Relaxed structures: Ni3Fe

In Ni3Fe, one Ni atom in 24 was replaced by Al, Mn or Au. All runs used one cell of 32 atoms, in which the atoms and the lattice relaxed.

Al substituting for Ni in Ni3Fe (Pm-3m), 1 in 24, spin-polarized, relaxed in r2SCAN:
{"group": "P4/mmm", "cell": {"a": 7.073, "c": 6.991}, "sites": [["Al", "1a", 0, 0, 0], ["Fe", "4j", 0.2567, 0.2567, 0], ["Fe", "4k", 0.2495, 0.2495, 0.5], ["Ni", "1b", 0, 0, 0.5], ["Ni", "1c", 0.5, 0.5, 0], ["Ni", "1d", 0.5, 0.5, 0.5], ["Ni", "2e", 0, 0.5, 0.5], ["Ni", "2f", 0, 0.5, 0], ["Ni", "8s", 0, 0.2521, 0.2489], ["Ni", "8t", 0.25, 0.5, 0.2517]]}

Al substituting for Ni in Ni3Fe (Pm-3m), 1 in 24, spin-polarized, relaxed in PBEsol:
{"group": "P4/mmm", "cell": {"a": 7.016, "c": 6.953}, "sites": [["Al", "1a", 0, 0, 0], ["Fe", "4j", 0.2563, 0.2563, 0], ["Fe", "4k", 0.2495, 0.2495, 0.5], ["Ni", "1b", 0, 0, 0.5], ["Ni", "1c", 0.5, 0.5, 0], ["Ni", "1d", 0.5, 0.5, 0.5], ["Ni", "2e", 0, 0.5, 0.5], ["Ni", "2f", 0, 0.5, 0], ["Ni", "8s", 0, 0.2522, 0.2493], ["Ni", "8t", 0.2498, 0.5, 0.2516]]}

Al substituting for Ni in Ni3Fe (Pm-3m), 1 in 24, spin-polarized, relaxed in r2SCAN+rVV10:
{"group": "P4/mmm", "cell": {"a": 7.049, "c": 6.969}, "sites": [["Al", "1a", 0, 0, 0], ["Fe", "4j", 0.2566, 0.2566, 0], ["Fe", "4k", 0.2496, 0.2496, 0.5], ["Ni", "1b", 0, 0, 0.5], ["Ni", "1c", 0.5, 0.5, 0], ["Ni", "1d", 0.5, 0.5, 0.5], ["Ni", "2e", 0, 0.5, 0.5], ["Ni", "2f", 0, 0.5, 0], ["Ni", "8s", 0, 0.2521, 0.249], ["Ni", "8t", 0.25, 0.5, 0.2517]]}

Mn substituting for Ni in Ni3Fe (Pm-3m), 1 in 24, spin-polarized, relaxed in r2SCAN:
{"group": "P4/mmm", "cell": {"a": 7.081, "c": 6.997}, "sites": [["Fe", "4j", 0.2572, 0.2572, 0], ["Fe", "4k", 0.2491, 0.2491, 0.5], ["Mn", "1a", 0, 0, 0], ["Ni", "1b", 0, 0, 0.5], ["Ni", "1c", 0.5, 0.5, 0], ["Ni", "1d", 0.5, 0.5, 0.5], ["Ni", "2e", 0, 0.5, 0.5], ["Ni", "2f", 0, 0.5, 0], ["Ni", "8s", 0, 0.2528, 0.2496], ["Ni", "8t", 0.25, 0.5, 0.2522]]}

Mn substituting for Ni in Ni3Fe (Pm-3m), 1 in 24, spin-polarized, relaxed in PBEsol:
{"group": "P4/mmm", "cell": {"a": 6.992, "c": 6.983}, "sites": [["Fe", "4j", 0.2532, 0.2532, 0], ["Fe", "4k", 0.2495, 0.2495, 0.5], ["Mn", "1a", 0, 0, 0], ["Ni", "1b", 0, 0, 0.5], ["Ni", "1c", 0.5, 0.5, 0], ["Ni", "1d", 0.5, 0.5, 0.5], ["Ni", "2e", 0, 0.5, 0.5], ["Ni", "2f", 0, 0.5, 0], ["Ni", "8s", 0, 0.2518, 0.2495], ["Ni", "8t", 0.2498, 0.5, 0.2514]]}

Mn substituting for Ni in Ni3Fe (Pm-3m), 1 in 24, spin-polarized, relaxed in r2SCAN+rVV10:
{"group": "P4/mmm", "cell": {"a": 7.054, "c": 6.978}, "sites": [["Fe", "4j", 0.257, 0.257, 0], ["Fe", "4k", 0.2492, 0.2492, 0.5], ["Mn", "1a", 0, 0, 0], ["Ni", "1b", 0, 0, 0.5], ["Ni", "1c", 0.5, 0.5, 0], ["Ni", "1d", 0.5, 0.5, 0.5], ["Ni", "2e", 0, 0.5, 0.5], ["Ni", "2f", 0, 0.5, 0], ["Ni", "8s", 0, 0.2528, 0.2496], ["Ni", "8t", 0.25, 0.5, 0.2522]]}

Au substituting for Ni in Ni3Fe (Pm-3m), 1 in 24, spin-polarized, relaxed in r2SCAN:
{"group": "P4/mmm", "cell": {"a": 7.093, "c": 7.053}, "sites": [["Au", "1a", 0, 0, 0], ["Fe", "4j", 0.2585, 0.2585, 0], ["Fe", "4k", 0.2504, 0.2504, 0.5], ["Ni", "1b", 0, 0, 0.5], ["Ni", "1c", 0.5, 0.5, 0], ["Ni", "1d", 0.5, 0.5, 0.5], ["Ni", "2e", 0, 0.5, 0.5], ["Ni", "2f", 0, 0.5, 0], ["Ni", "8s", 0, 0.2559, 0.2564], ["Ni", "8t", 0.2509, 0.5, 0.2516]]}

Au substituting for Ni in Ni3Fe (Pm-3m), 1 in 24, spin-polarized, relaxed in PBEsol:
{"group": "P4/mmm", "cell": {"a": 7.036, "c": 7.007}, "sites": [["Au", "1a", 0, 0, 0], ["Fe", "4j", 0.2583, 0.2583, 0], ["Fe", "4k", 0.2504, 0.2504, 0.5], ["Ni", "1b", 0, 0, 0.5], ["Ni", "1c", 0.5, 0.5, 0], ["Ni", "1d", 0.5, 0.5, 0.5], ["Ni", "2e", 0, 0.5, 0.5], ["Ni", "2f", 0, 0.5, 0], ["Ni", "8s", 0, 0.256, 0.2563], ["Ni", "8t", 0.2508, 0.5, 0.2514]]}

Au substituting for Ni in Ni3Fe (Pm-3m), 1 in 24, spin-polarized, relaxed in r2SCAN+rVV10:
{"group": "P4/mmm", "cell": {"a": 7.068, "c": 7.029}, "sites": [["Au", "1a", 0, 0, 0], ["Fe", "4j", 0.2584, 0.2584, 0], ["Fe", "4k", 0.2505, 0.2505, 0.5], ["Ni", "1b", 0, 0, 0.5], ["Ni", "1c", 0.5, 0.5, 0], ["Ni", "1d", 0.5, 0.5, 0.5], ["Ni", "2e", 0, 0.5, 0.5], ["Ni", "2f", 0, 0.5, 0], ["Ni", "8s", 0, 0.2559, 0.2563], ["Ni", "8t", 0.2509, 0.5, 0.2516]]}
